Relaxed structures: InGaSTe

In InGaSTe, every In atom was replaced by Cu, Ag or Au. Each began in the structure of InGaSTe, and the atoms and the lattice relaxed within its symmetry.

InGaSTe (R3m), relaxed in rev-vdW-DF2 (VASP):
{"group": "R3m", "cell": {"a": 4.016, "c": 24.758}, "sites": [["Ga", "3a", 0, 0, 0.9488], ["In", "3a", 0, 0, 0.0549], ["S", "3a", 0, 0, 0.7673], ["Te", "3a", 0, 0, 0.229]]}

CuGaSTe (R3m), unstable to distortion according to a learned potential, relaxed in r2SCAN+D3(BJ) (VASP):
{"group": "R3m", "cell": {"a": 3.929, "c": 18.927}, "sites": [["Cu", "3a", 0, 0, 0.0869], ["Ga", "3a", 0, 0, 0.963], ["S", "3a", 0, 0, 0.7243], ["Te", "3a", 0, 0, 0.2258]]}

CuGaSTe (R3m), unstable to distortion according to a learned potential, relaxed in rev-vdW-DF2 (VASP):
{"group": "R3m", "cell": {"a": 3.963, "c": 19.178}, "sites": [["Cu", "3a", 0, 0, 0.9134], ["Ga", "3a", 0, 0, 0.0374], ["S", "3a", 0, 0, 0.2744], ["Te", "3a", 0, 0, 0.7749]]}

AgGaSTe (R3m), unstable to distortion according to a learned potential, relaxed in r2SCAN+D3(BJ) (VASP) (doubtful):
{"group": "R3m", "cell": {"a": 3.991, "c": 20.287}, "sites": [["Ag", "3a", 0, 0, 0.9025], ["Ga", "3a", 0, 0, 0.034], ["S", "3a", 0, 0, 0.2947], ["Te", "3a", 0, 0, 0.7688]]}

AgGaSTe (R3m), unstable to distortion according to a learned potential, relaxed in rev-vdW-DF2 (VASP):
{"group": "R3m", "cell": {"a": 4.079, "c": 20.062}, "sites": [["Ag", "3a", 0, 0, 0.0946], ["Ga", "3a", 0, 0, 0.9651], ["S", "3a", 0, 0, 0.7087], ["Te", "3a", 0, 0, 0.2316]]}

AuGaSTe (R3m), unstable to distortion according to a learned potential, relaxed in r2SCAN+D3(BJ) (VASP) (doubtful):
{"group": "R3m", "cell": {"a": 4.192, "c": 19.134}, "sites": [["Au", "3a", 0, 0, 0.9156], ["Ga", "3a", 0, 0, 0.0426], ["S", "3a", 0, 0, 0.2722], ["Te", "3a", 0, 0, 0.7696]]}

AuGaSTe (R3m), unstable to distortion according to a learned potential, relaxed in rev-vdW-DF2 (VASP):
{"group": "R3m", "cell": {"a": 4.222, "c": 19.419}, "sites": [["Au", "3a", 0, 0, 0.0841], ["Ga", "3a", 0, 0, 0.9571], ["S", "3a", 0, 0, 0.7295], ["Te", "3a", 0, 0, 0.2293]]}

AuGaSTe (R3m), held on the lattice of InGaSTe, relaxed in r2SCAN+D3(BJ) (VASP) (doubtful):
{"group": "R3m", "cell": {"a": 3.983, "c": 24.795}, "sites": [["Au", "3a", 0, 0, 0.0589], ["Ga", "3a", 0, 0, 0.9588], ["S", "3a", 0, 0, 0.7424], ["Te", "3a", 0, 0, 0.2399]]}

AuGaSTe (R3m), held on the lattice of InGaSTe, relaxed in rev-vdW-DF2 (VASP):
{"group": "R3m", "cell": {"a": 4.016, "c": 24.751}, "sites": [["Au", "3a", 0, 0, 0.0598], ["Ga", "3a", 0, 0, 0.9584], ["S", "3a", 0, 0, 0.7436], ["Te", "3a", 0, 0, 0.2383]]}
